Relaxed structures: Hf4ZrC5

Biaxial strain was applied to Hf4ZrC5 in the (0001) plane. Positive strain is tensile. Indices refer to the conventional cell of the ordered crystal (R-3m). On the cubic axes of the simpler crystal in which Zr and Hf aren't told apart, (0001) is of the type {111}. The atoms and the rest of the lattice relaxed, so that the only stress is the imposed one.

Hf4ZrC5 (R-3m), -2% biaxial strain in the (0001) plane, relaxed in PBE (VASP):
{"group": "R-3m", "cell": {"a": 3.229, "c": 40.79}, "sites": [["C", "3b", 0, 0, 0.5], ["C", "6c", 0, 0, 0.1003], ["C", "6c", 0, 0, 0.2993], ["Hf", "6c", 0, 0, 0.1999], ["Hf", "6c", 0, 0, 0.4004], ["Zr", "3a", 0, 0, 0]]}

Hf4ZrC5 (R-3m), -1% biaxial strain in the (0001) plane, relaxed in PBE (VASP):
{"group": "R-3m", "cell": {"a": 3.262, "c": 40.57}, "sites": [["C", "3b", 0, 0, 0.5], ["C", "6c", 0, 0, 0.1003], ["C", "6c", 0, 0, 0.2993], ["Hf", "6c", 0, 0, 0.1999], ["Hf", "6c", 0, 0, 0.4004], ["Zr", "3a", 0, 0, 0]]}

Hf4ZrC5 (R-3m), +1% biaxial strain in the (0001) plane, relaxed in PBE (VASP):
{"group": "R-3m", "cell": {"a": 3.328, "c": 40.141}, "sites": [["C", "3b", 0, 0, 0.5], ["C", "6c", 0, 0, 0.1003], ["C", "6c", 0, 0, 0.2993], ["Hf", "6c", 0, 0, 0.1999], ["Hf", "6c", 0, 0, 0.4004], ["Zr", "3a", 0, 0, 0]]}

Hf4ZrC5 (R-3m), +2% biaxial strain in the (0001) plane, relaxed in PBE (VASP):
{"group": "R-3m", "cell": {"a": 3.361, "c": 39.925}, "sites": [["C", "3b", 0, 0, 0.5], ["C", "6c", 0, 0, 0.1003], ["C", "6c", 0, 0, 0.2993], ["Hf", "6c", 0, 0, 0.1999], ["Hf", "6c", 0, 0, 0.4004], ["Zr", "3a", 0, 0, 0]]}

Hf4ZrC5 (R-3m), +2% biaxial strain in the (0001) plane, other dimensions held, relaxed in PBE (VASP):
{"group": "R-3m", "cell": {"a": 3.361, "c": 40.354}, "sites": [["C", "3b", 0, 0, 0.5], ["C", "6c", 0, 0, 0.1003], ["C", "6c", 0, 0, 0.2993], ["Hf", "6c", 0, 0, 0.1999], ["Hf", "6c", 0, 0, 0.4004], ["Zr", "3a", 0, 0, 0]]}
